Relaxed structures: CoNi4Cu3

Films of CoNi4Cu3 with (11-20) faces were cut to different thicknesses. Each has the bulk's composition, and bare surfaces. The in-plane lattice was held at the bulk's, and all atoms relaxed.

The (11-20) surface of CoNi4Cu3 (P3m1), 3.7 Å film, spin-polarized, relaxed in PBEsol:
24
Lattice="16.3099 0 0 0 4.2696 0 0 0 15.4651" pbc="T T F"
Cu 3.04 0.721 6.524
Cu 11.259 0.719 6.515
Cu 9.165 3.539 6.515
Ni 15.294 0.673 6.609
Ni 0.967 3.6 6.607
Ni 5.115 3.596 6.599
Ni 13.315 3.593 6.605
Co 7.092 0.637 6.653
Cu 9.21 1.414 7.733
Ni 1.002 1.464 7.733
Ni 5.085 1.463 7.733
Ni 13.273 1.464 7.733
Cu 3.038 2.846 7.733
Co 7.09 2.792 7.733
Ni 15.296 2.785 7.733
Cu 11.233 2.854 7.733
Co 7.092 0.637 8.812
Cu 3.04 0.721 8.941
Ni 15.294 0.673 8.856
Cu 9.165 3.539 8.95
Ni 0.967 3.6 8.858
Ni 5.115 3.596 8.866
Ni 13.315 3.593 8.86
Cu 11.259 0.719 8.95

The (11-20) surface of CoNi4Cu3 (P3m1), 4.9 Å film, spin-polarized, relaxed in PBEsol:
32
Lattice="16.3099 0 0 0 4.2696 0 0 0 16.6976" pbc="T T F"
Cu 3.036 0.706 6.539
Cu 11.266 0.698 6.535
Cu 9.165 3.557 6.532
Ni 15.295 0.688 6.623
Ni 0.955 3.61 6.636
Ni 5.113 3.598 6.614
Ni 13.337 3.598 6.626
Co 7.074 0.634 6.701
Ni 5.089 1.449 7.707
Cu 9.192 1.418 7.666
Ni 0.997 1.458 7.703
Ni 13.284 1.454 7.709
Cu 3.036 2.845 7.675
Co 7.091 2.8 7.685
Cu 11.247 2.845 7.663
Ni 15.299 2.799 7.719
Cu 3.036 0.71 9.023
Co 7.091 0.665 9.013
Cu 11.247 0.711 9.035
Ni 15.299 0.664 8.979
Ni 0.997 3.593 8.994
Ni 5.089 3.584 8.99
Cu 9.192 3.553 9.032
Ni 13.284 3.589 8.989
Co 7.074 2.769 9.997
Ni 0.955 1.475 10.061
Ni 5.113 1.463 10.083
Ni 13.337 1.463 10.071
Ni 15.295 2.823 10.075
Cu 9.165 1.422 10.165
Cu 3.036 2.841 10.159
Cu 11.266 2.833 10.163

The (11-20) surface of CoNi4Cu3 (P3m1), 6.2 Å film, spin-polarized, relaxed in PBEsol:
40
Lattice="16.3099 0 0 0 4.2696 0 0 0 17.9302" pbc="T T F"
Cu 3.038 0.708 6.515
Cu 11.269 0.701 6.512
Cu 9.154 3.557 6.514
Ni 15.301 0.686 6.63
Ni 0.965 3.597 6.631
Ni 5.114 3.593 6.623
Ni 13.333 3.595 6.632
Co 7.071 0.652 6.678
Ni 1 1.444 7.707
Ni 5.089 1.446 7.707
Cu 9.186 1.417 7.671
Ni 13.291 1.448 7.706
Cu 3.037 2.844 7.677
Co 7.083 2.815 7.724
Cu 11.244 2.848 7.672
Ni 15.305 2.812 7.707
Cu 3.038 0.722 8.965
Co 7.082 0.696 8.965
Cu 11.255 0.73 8.965
Ni 15.298 0.708 8.965
Cu 9.173 3.538 8.965
Ni 0.98 3.556 8.965
Ni 5.108 3.56 8.965
Ni 13.303 3.558 8.965
Ni 1 1.444 10.223
Ni 5.089 1.446 10.223
Ni 13.291 1.448 10.224
Co 7.083 2.815 10.206
Ni 15.305 2.812 10.223
Cu 9.186 1.417 10.259
Cu 3.037 2.844 10.253
Cu 11.244 2.848 10.258
Co 7.071 0.652 11.252
Ni 15.301 0.686 11.3
Ni 0.965 3.597 11.299
Ni 5.114 3.593 11.308
Ni 13.333 3.595 11.298
Cu 3.038 0.708 11.415
Cu 11.269 0.701 11.418
Cu 9.154 3.557 11.416
